Relaxed structures: ZrTi3O8

One point defect at a time was put into ZrTi3O8: O vacancy (site 2 of 3); Ti vacancy (site 2 of 2); Zr-on-Ti antisite (site 2 of 2). The perfect cell has 24 atoms. Its lattice was held, and the atoms relaxed.

A neutral O vacancy (site 2 of 3) in ZrTi3O8 (Cmmm), 24-atom cell, spin-polarized, relaxed in PBEsol (VASP):
{"group": "Imm2", "cell": {"a": 6.557, "b": 12.103, "c": 6.613}, "sites": [["O", "2a", 0, 0, 0.1558], ["O", "2b", 0, 0.5, 0.1993], ["O", "2b", 0, 0.5, 0.7968], ["O", "4d", 0, 0.252, 0.8202], ["O", "4d", 0, 0.2629, 0.2016], ["O", "8e", 0.1957, 0.1139, 0.4977], ["O", "8e", 0.2087, 0.3809, 0.4979], ["Ti", "2a", 0, 0, 0.4338], ["Ti", "2b", 0, 0.5, 0.4949], ["Ti", "4d", 0, 0.1458, 0.0304], ["Ti", "4d", 0, 0.3855, 0.9979], ["Zr", "4d", 0, 0.2495, 0.5157]]}

A neutral Ti vacancy (site 2 of 2) in ZrTi3O8 (Cmmm), 24-atom cell, spin-polarized, relaxed in PBEsol (VASP):
23
Lattice="0 6.5573 0 6.613 0 0 -3.3065 -3.2787 -6.0515" pbc="T T T"
O -1.32 0 -5.977
O 1.32 0 -5.977
Ti 0 3.279 -6.013
Ti 3.306 0 -5.95
O 0 -1.967 -4.627
O 3.306 -1.281 -4.64
Ti 0 0 -4.57
O 3.306 1.281 -4.64
O 0 1.967 -4.627
O -1.243 0 -3.082
O 1.243 0 -3.082
Zr 3.306 0 -3.077
Zr 0 3.279 -3.026
O 1.999 3.279 -2.77
O 4.614 3.279 -2.77
Ti 0 0 -1.498
Ti 3.306 3.279 -1.533
O 3.306 1.331 -1.384
O 0 1.926 -1.436
O 0 4.631 -1.436
O 3.306 5.226 -1.384
O 1.433 0 -0.299
O 5.18 0 -0.299

A neutral Zr-on-Ti antisite (site 2 of 2) in ZrTi3O8 (Cmmm), 24-atom cell, relaxed in PBEsol (VASP):
24
Lattice="0 6.5573 0 6.613 0 0 -3.3065 -3.2787 -6.0515" pbc="T T T"
O -1.292 0 -6.022
O 1.292 0 -6.022
O 0 -1.972 -4.628
O 3.306 -1.255 -4.629
Ti 0 0 -4.575
O 3.306 1.255 -4.629
O 0 1.972 -4.628
Zr 3.306 3.279 -4.567
O -1.233 0 -3.054
O 1.233 0 -3.054
Zr 3.306 0 -3.002
Zr 0 3.279 -3.019
O 2.047 3.279 -2.912
O 4.566 3.279 -2.912
Ti 0 0 -1.534
O 3.306 1.322 -1.422
O 0 1.962 -1.42
Ti 3.306 3.279 -1.425
O 0 4.595 -1.42
O 3.306 5.235 -1.422
O 1.329 0 -0.119
O 5.284 0 -0.119
Ti 3.306 0 -0.013
Ti 0 3.279 -0.02
